Relaxed structures: TiV

In TiV, every V atom was replaced by Nb, Ta or W. Each began in the structure of TiV, and the atoms and the lattice relaxed within its symmetry.

TiV (Imma), relaxed in PBEsol (our DFT code) (doubtful: the cell's symmetry or starting geometry may have kept it from a lower structure):
{"group": "Imma", "cell": {"a": 3.072, "b": 4.427, "c": 8.675}, "sites": [["Ti", "4e", 0, 0.25, 0.1168], ["V", "4e", 0, 0.25, 0.648]]}

TiV (Imma), relaxed in rVV10 (VASP):
{"group": "Imma", "cell": {"a": 3.124, "b": 4.489, "c": 8.803}, "sites": [["Ti", "4e", 0, 0.25, 0.8835], ["V", "4e", 0, 0.25, 0.3539]]}

TiV (Imma), relaxed in SOGGA (VASP):
{"group": "Imma", "cell": {"a": 3.072, "b": 4.416, "c": 8.661}, "sites": [["Ti", "4e", 0, 0.25, 0.8831], ["V", "4e", 0, 0.25, 0.3528]]}

TiV (Imma), relaxed in LAK (VASP):
{"group": "Imma", "cell": {"a": 3.161, "b": 4.523, "c": 8.937}, "sites": [["Ti", "4e", 0, 0.25, 0.116], ["V", "4e", 0, 0.25, 0.6482]]}

TiV (Imma), relaxed in HSE06 (our DFT code) (doubtful: the cell's symmetry or starting geometry may have kept it from a lower structure):
{"group": "Imma", "cell": {"a": 3.102, "b": 4.418, "c": 8.827}, "sites": [["Ti", "4e", 0, 0.25, 0.116], ["V", "4e", 0, 0.25, 0.6514]]}

TiNb (Imma), relaxed in r2SCAN (our DFT code):
{"group": "Imma", "cell": {"a": 3.302, "b": 4.782, "c": 8.891}, "sites": [["Nb", "4e", 0, 0.25, 0.6341], ["Ti", "4e", 0, 0.25, 0.1172]]}

TiNb (Imma), relaxed in PBEsol (our DFT code):
{"group": "Imma", "cell": {"a": 3.261, "b": 4.71, "c": 8.84}, "sites": [["Nb", "4e", 0, 0.25, 0.3674], ["Ti", "4e", 0, 0.25, 0.8822]]}

TiNb (Imma), relaxed in SOGGA (VASP):
{"group": "Imma", "cell": {"a": 3.256, "b": 4.693, "c": 8.825}, "sites": [["Nb", "4e", 0, 0.25, 0.3676], ["Ti", "4e", 0, 0.25, 0.8819]]}

TiNb (Imma), relaxed in LAK (VASP):
{"group": "Imma", "cell": {"a": 3.388, "b": 4.856, "c": 9.052}, "sites": [["Nb", "4e", 0, 0.25, 0.6324], ["Ti", "4e", 0, 0.25, 0.1184]]}

TiNb (Imma), relaxed in HSE06 (our DFT code):
{"group": "Imma", "cell": {"a": 3.295, "b": 4.794, "c": 8.833}, "sites": [["Nb", "4e", 0, 0.25, 0.6362], ["Ti", "4e", 0, 0.25, 0.1164]]}

TiTa (Imma), unstable to distortion according to a learned potential, relaxed in r2SCAN (our DFT code):
{"group": "Imma", "cell": {"a": 3.351, "b": 4.658, "c": 8.983}, "sites": [["Ta", "4e", 0, 0.25, 0.3724], ["Ti", "4e", 0, 0.25, 0.8783]]}

TiTa (Imma), unstable to distortion according to a learned potential, relaxed in PBEsol (our DFT code):
{"group": "Imma", "cell": {"a": 3.287, "b": 4.617, "c": 8.968}, "sites": [["Ta", "4e", 0, 0.25, 0.6267], ["Ti", "4e", 0, 0.25, 0.122]]}

TiTa (Imma), unstable to distortion according to a learned potential, relaxed in SOGGA (VASP):
{"group": "Imma", "cell": {"a": 3.283, "b": 4.602, "c": 8.967}, "sites": [["Ta", "4e", 0, 0.25, 0.6262], ["Ti", "4e", 0, 0.25, 0.1225]]}

TiTa (Imma), unstable to distortion according to a learned potential, relaxed in LAK (VASP):
{"group": "Imma", "cell": {"a": 3.545, "b": 4.643, "c": 8.974}, "sites": [["Ta", "4e", 0, 0.25, 0.6267], ["Ti", "4e", 0, 0.25, 0.1239]]}

TiTa (Imma), unstable to distortion according to a learned potential, relaxed in HSE06 (our DFT code):
{"group": "Imma", "cell": {"a": 3.436, "b": 4.633, "c": 8.848}, "sites": [["Ta", "4e", 0, 0.25, 0.6275], ["Ti", "4e", 0, 0.25, 0.1208]]}

TiW (Imma), relaxed in r2SCAN (our DFT code):
{"group": "Imma", "cell": {"a": 3.184, "b": 4.509, "c": 9.006}, "sites": [["Ti", "4e", 0, 0.25, 0.883], ["W", "4e", 0, 0.25, 0.3646]]}

TiW (Imma), relaxed in PBEsol (our DFT code):
{"group": "Imma", "cell": {"a": 3.157, "b": 4.466, "c": 8.942}, "sites": [["Ti", "4e", 0, 0.25, 0.8826], ["W", "4e", 0, 0.25, 0.3663]]}

TiW (Imma), relaxed in rVV10 (VASP):
{"group": "Imma", "cell": {"a": 3.214, "b": 4.541, "c": 9.086}, "sites": [["Ti", "4e", 0, 0.25, 0.882], ["W", "4e", 0, 0.25, 0.367]]}

TiW (Imma), relaxed in SOGGA (VASP):
{"group": "Imma", "cell": {"a": 3.153, "b": 4.462, "c": 8.921}, "sites": [["Ti", "4e", 0, 0.25, 0.1177], ["W", "4e", 0, 0.25, 0.6333]]}

TiW (Imma), relaxed in LAK (VASP):
{"group": "Imma", "cell": {"a": 3.218, "b": 4.586, "c": 9.082}, "sites": [["Ti", "4e", 0, 0.25, 0.1179], ["W", "4e", 0, 0.25, 0.6387]]}

TiW (Imma), relaxed in HSE06 (our DFT code):
{"group": "Imma", "cell": {"a": 3.181, "b": 4.497, "c": 9.024}, "sites": [["Ti", "4e", 0, 0.25, 0.8836], ["W", "4e", 0, 0.25, 0.3632]]}

TiW (Imma), held on the lattice of TiV, relaxed in r2SCAN (our DFT code):
{"group": "Imma", "cell": {"a": 3.11, "b": 4.452, "c": 8.8}, "sites": [["Ti", "4e", 0, 0.25, 0.882], ["W", "4e", 0, 0.25, 0.3671]]}

TiW (Imma), held on the lattice of TiV, relaxed in PBEsol (our DFT code):
{"group": "Imma", "cell": {"a": 3.072, "b": 4.427, "c": 8.675}, "sites": [["Ti", "4e", 0, 0.25, 0.8811], ["W", "4e", 0, 0.25, 0.3692]]}

TiW (Imma), held on the lattice of TiV, relaxed in SOGGA (VASP):
{"group": "Imma", "cell": {"a": 3.072, "b": 4.416, "c": 8.662}, "sites": [["Ti", "4e", 0, 0.25, 0.1192], ["W", "4e", 0, 0.25, 0.6305]]}

TiW (Imma), held on the lattice of TiV, relaxed in LAK (VASP):
{"group": "Imma", "cell": {"a": 3.161, "b": 4.524, "c": 8.935}, "sites": [["Ti", "4e", 0, 0.25, 0.1184], ["W", "4e", 0, 0.25, 0.6368]]}

TiW (Imma), held on the lattice of TiV, relaxed in HSE06 (our DFT code):
{"group": "Imma", "cell": {"a": 3.098, "b": 4.425, "c": 8.824}, "sites": [["Ti", "4e", 0, 0.25, 0.117], ["W", "4e", 0, 0.25, 0.6342]]}
